Relaxed structures: IrCuAl2

In IrCuAl2, a fraction x of the Cu atoms was replaced by Pt. Every composition used one cell of 8 atoms with 2 of these sites, and the atoms and the lattice relaxed.

IrCuAl2 (Cmme), relaxed in vdW-DF3-opt1 (Quantum ESPRESSO):
{"group": "Cmme", "cell": {"a": 5.075, "b": 8.057, "c": 5.208}, "sites": [["Al", "4b", 0.25, 0, 0.5], ["Al", "4g", 0, 0.25, 0.1713], ["Cu", "4a", 0.25, 0, 0], ["Ir", "4g", 0, 0.25, 0.6805]]}

IrCuAl2 (Cmme), relaxed in LDA (GPAW):
{"group": "Cmme", "cell": {"a": 5.028, "b": 7.983, "c": 5.162}, "sites": [["Al", "4b", 0.25, 0, 0.5], ["Al", "4g", 0, 0.25, 0.171], ["Cu", "4a", 0.25, 0, 0], ["Ir", "4g", 0, 0.25, 0.6806]]}

Ir2CuPtAl4 (C222), relaxed in LDA (GPAW):
{"group": "C222", "cell": {"a": 5.103, "b": 8.116, "c": 5.175}, "sites": [["Al", "2c", 0, 0.5, 0.5], ["Al", "2d", 0, 0, 0.5], ["Al", "4k", 0.25, 0.25, 0.8297], ["Cu", "2a", 0, 0, 0], ["Ir", "4k", 0.25, 0.25, 0.3319], ["Pt", "2b", 0, 0.5, 0]]}

Ir2CuPtAl4 (C222), relaxed in HISS (our DFT code):
{"group": "C222", "cell": {"a": 5.122, "b": 8.158, "c": 5.196}, "sites": [["Al", "2c", 0, 0.5, 0.5], ["Al", "2d", 0, 0, 0.5], ["Al", "4k", 0.25, 0.25, 0.8295], ["Cu", "2a", 0, 0, 0], ["Ir", "4k", 0.25, 0.25, 0.3335], ["Pt", "2b", 0, 0.5, 0]]}

IrPtAl2 (Cmme), relaxed in r2SCAN+SOC (our DFT code):
{"group": "Cmme", "cell": {"a": 5.333, "b": 8.104, "c": 5.259}, "sites": [["Al", "4b", 0.25, 0, 0.5], ["Al", "4g", 0, 0.25, 0.1738], ["Ir", "4g", 0, 0.25, 0.6609], ["Pt", "4a", 0.25, 0, 0]]}

IrPtAl2 (Cmme), relaxed in HSE06 (our DFT code):
{"group": "Cmme", "cell": {"a": 5.323, "b": 8.115, "c": 5.24}, "sites": [["Al", "4b", 0.25, 0, 0.5], ["Al", "4g", 0, 0.25, 0.1711], ["Ir", "4g", 0, 0.25, 0.6595], ["Pt", "4a", 0.25, 0, 0]]}

IrPtAl2 (Cmme), relaxed in HISS (our DFT code):
{"group": "Cmme", "cell": {"a": 5.301, "b": 8.093, "c": 5.223}, "sites": [["Al", "4b", 0.25, 0, 0.5], ["Al", "4g", 0, 0.25, 0.1712], ["Ir", "4g", 0, 0.25, 0.6595], ["Pt", "4a", 0.25, 0, 0]]}

IrPtAl2 (Cmme), relaxed in LDA (SIESTA):
{"group": "Cmme", "cell": {"a": 5.289, "b": 8.065, "c": 5.213}, "sites": [["Al", "4b", 0.25, 0, 0.5], ["Al", "4g", 0, 0.25, 0.1743], ["Ir", "4g", 0, 0.25, 0.663], ["Pt", "4a", 0.25, 0, 0]]}
